Relaxed structures: HfNb3Al2C2

One point defect at a time was put into HfNb3Al2C2: Al vacancy (next to 6 Al and 6 Nb); Nb-on-Hf antisite. The perfect cell has 32 atoms. Its lattice was held, and the atoms relaxed.

HfNb3Al2C2 (P3m1), relaxed in r2SCAN (VASP):
{"group": "P3m1", "cell": {"a": 3.132, "c": 14.072}, "sites": [["Al", "1a", 0, 0, 0.2481], ["Al", "1b", "1/3", "2/3", 0.7561], ["C", "1c", "2/3", "1/3", 0.0019], ["C", "1c", "2/3", "1/3", 0.4952], ["Hf", "1a", 0, 0, 0.5879], ["Nb", "1a", 0, 0, 0.9148], ["Nb", "1b", "1/3", "2/3", 0.0894], ["Nb", "1b", "1/3", "2/3", 0.4067]]}

A neutral Al vacancy (next to 6 Al and 6 Nb) in HfNb3Al2C2 (P3m1), 32-atom cell, relaxed in r2SCAN (VASP):
{"group": "P3m1", "cell": {"a": 6.265, "c": 14.072}, "sites": [["Al", "1a", 0, 0, 0.7563], ["Al", "3d", 0.171, 0.342, 0.2481], ["Al", "3d", 0.5, 0.0001, 0.7563], ["C", "1b", "1/3", "2/3", 0.0075], ["C", "1b", "1/3", "2/3", 0.4898], ["C", "3d", 0.332, 0.166, 0.0038], ["C", "3d", 0.332, 0.166, 0.4932], ["Hf", "1c", "2/3", "1/3", 0.5859], ["Hf", "3d", 0.1669, 0.3339, 0.5855], ["Nb", "1a", 0, 0, 0.0925], ["Nb", "1a", 0, 0, 0.4048], ["Nb", "1c", "2/3", "1/3", 0.9159], ["Nb", "3d", 0.1668, 0.3336, 0.9164], ["Nb", "3d", 0.5022, 0.0044, 0.0913], ["Nb", "3d", 0.5022, 0.0044, 0.4052]]}

A neutral Al vacancy (next to 6 Al and 6 Nb) in HfNb3Al2C2 (P3m1), 32-atom cell, relaxed in PBE (VASP):
{"group": "P3m1", "cell": {"a": 6.291, "c": 14.09}, "sites": [["Al", "1a", 0, 0, 0.7568], ["Al", "3d", 0.17, 0.3399, 0.2479], ["Al", "3d", 0.5, 0.0001, 0.7568], ["C", "1b", "1/3", "2/3", 0.0075], ["C", "1b", "1/3", "2/3", 0.4892], ["C", "3d", 0.3322, 0.1661, 0.4924], ["C", "3d", 0.3322, 0.1661, 0.0042], ["Hf", "1c", "2/3", "1/3", 0.5855], ["Hf", "3d", 0.1669, 0.3338, 0.5851], ["Nb", "1a", 0, 0, 0.0918], ["Nb", "1a", 0, 0, 0.4049], ["Nb", "1c", "2/3", "1/3", 0.917], ["Nb", "3d", 0.1667, 0.3334, 0.9174], ["Nb", "3d", 0.5019, 0.0037, 0.4051], ["Nb", "3d", 0.5019, 0.0038, 0.0909]]}

A neutral Nb-on-Hf antisite in HfNb3Al2C2 (P3m1), 32-atom cell, relaxed in r2SCAN (VASP):
{"group": "P3m1", "cell": {"a": 6.265, "c": 14.072}, "sites": [["Al", "1a", 0, 0, 0.2486], ["Al", "1b", "1/3", "2/3", 0.7561], ["Al", "3d", 0.0006, 0.5003, 0.2488], ["Al", "3d", 0.3247, 0.1623, 0.7535], ["C", "1c", "2/3", "1/3", 0.0012], ["C", "1c", "2/3", "1/3", 0.4964], ["C", "3d", 0.1659, 0.3317, 0.4964], ["C", "3d", 0.167, 0.334, 0.0015], ["Hf", "3d", 0.5002, 0.0005, 0.5892], ["Nb", "1a", 0, 0, 0.585], ["Nb", "1a", 0, 0, 0.9153], ["Nb", "1b", "1/3", "2/3", 0.0889], ["Nb", "1b", "1/3", "2/3", 0.4089], ["Nb", "3d", 0.3329, 0.1665, 0.4077], ["Nb", "3d", 0.3337, 0.1669, 0.0892], ["Nb", "3d", 0.5002, 0.0004, 0.9136]]}

A neutral Nb-on-Hf antisite in HfNb3Al2C2 (P3m1), 32-atom cell, relaxed in PBE (VASP):
{"group": "P3m1", "cell": {"a": 6.291, "c": 14.09}, "sites": [["Al", "1a", 0, 0, 0.7568], ["Al", "1c", "2/3", "1/3", 0.2483], ["Al", "3d", 0.1665, 0.3329, 0.2485], ["Al", "3d", 0.5045, 0.009, 0.7541], ["C", "1b", "1/3", "2/3", 0.0013], ["C", "1b", "1/3", "2/3", 0.4959], ["C", "3d", 0.3326, 0.1663, 0.0015], ["C", "3d", 0.3351, 0.1675, 0.496], ["Hf", "3d", 0.167, 0.3339, 0.589], ["Nb", "1a", 0, 0, 0.0884], ["Nb", "1a", 0, 0, 0.4092], ["Nb", "1c", "2/3", "1/3", 0.5841], ["Nb", "1c", "2/3", "1/3", 0.916], ["Nb", "3d", 0.0004, 0.5002, 0.0887], ["Nb", "3d", 0.1669, 0.3337, 0.9143], ["Nb", "3d", 0.5002, 0.0004, 0.4079]]}
